Relaxed structures: In2O3

In In2O3, one In atom in 12 was replaced by Si or Ge. All runs used one cell of 30 atoms, in which the atoms and the lattice relaxed.

Si substituting for In in In2O3 (R-3c), 1 in 12, relaxed in PBE:
30
Lattice="-2.7594 -4.7795 0 2.7594 -4.7795 0 0 0 14.6672" pbc="T T T"
In 0 -6.373 0.384
O 0.803 -4.58 1.115
O -1.608 -3.185 1.115
O 0.805 -1.794 1.115
In 0 0 2.019
In 0 -3.186 2.749
O -0.806 -8.136 3.612
O 1.93 -6.189 3.612
O -1.124 -4.793 3.612
In 0 -6.373 4.543
In 0 0 5.202
O 0.816 -7.801 6.147
O -1.645 -6.365 6.147
O 0.829 -4.952 6.147
In 0 -3.186 7.042
In 0 -6.373 7.696
O -0.771 -4.616 8.687
O 1.624 -3.139 8.687
O -0.852 -1.804 8.687
In 0 0 9.415
In 0 -3.186 10.26
O 1.266 -4.749 11.195
O -1.986 -3.501 11.195
O 0.72 -1.309 11.195
In 0 -6.373 11.929
Si 0 0 12.429
O -0.683 -8.102 13.302
O 1.839 -6.1 13.302
O -1.156 -4.916 13.302
In 0 -3.186 14.166
